Relaxed structures: YScN2

In YScN2, every Y atom was replaced by Al, Ga or In. Each began in the structure of YScN2, and the atoms and the lattice relaxed within its symmetry.

YScN2 (R-3m), relaxed in TPSS (VASP):
{"group": "R-3m", "cell": {"a": 3.331, "c": 16.309}, "sites": [["N", "6c", 0, 0, 0.2452], ["Sc", "3b", 0, 0, 0.5], ["Y", "3a", 0, 0, 0]]}

ScAlN2 (R-3m), relaxed in TPSS (VASP):
{"group": "R-3m", "cell": {"a": 3.052, "c": 14.799}, "sites": [["Al", "3a", 0, 0, 0], ["N", "6c", 0, 0, 0.2568], ["Sc", "3b", 0, 0, 0.5]]}

ScInN2 (R-3m), relaxed in TPSS (VASP):
{"group": "R-3m", "cell": {"a": 3.275, "c": 15.725}, "sites": [["In", "3b", 0, 0, 0.5], ["N", "6c", 0, 0, 0.2544], ["Sc", "3a", 0, 0, 0]]}

ScInN2 (R-3m), held on the lattice of YScN2, relaxed in r2SCAN (VASP):
{"group": "R-3m", "cell": {"a": 3.33, "c": 16.303}, "sites": [["In", "3a", 0, 0, 0], ["N", "6c", 0, 0, 0.2462], ["Sc", "3b", 0, 0, 0.5]]}

ScInN2 (R-3m), held on the lattice of YScN2, relaxed in PBEsol (VASP):
{"group": "R-3m", "cell": {"a": 3.303, "c": 16.168}, "sites": [["In", "3b", 0, 0, 0.5], ["N", "6c", 0, 0, 0.2544], ["Sc", "3a", 0, 0, 0]]}

ScInN2 (R-3m), held on the lattice of YScN2, relaxed in TPSS (VASP):
{"group": "R-3m", "cell": {"a": 3.332, "c": 16.311}, "sites": [["In", "3b", 0, 0, 0.5], ["N", "6c", 0, 0, 0.2546], ["Sc", "3a", 0, 0, 0]]}
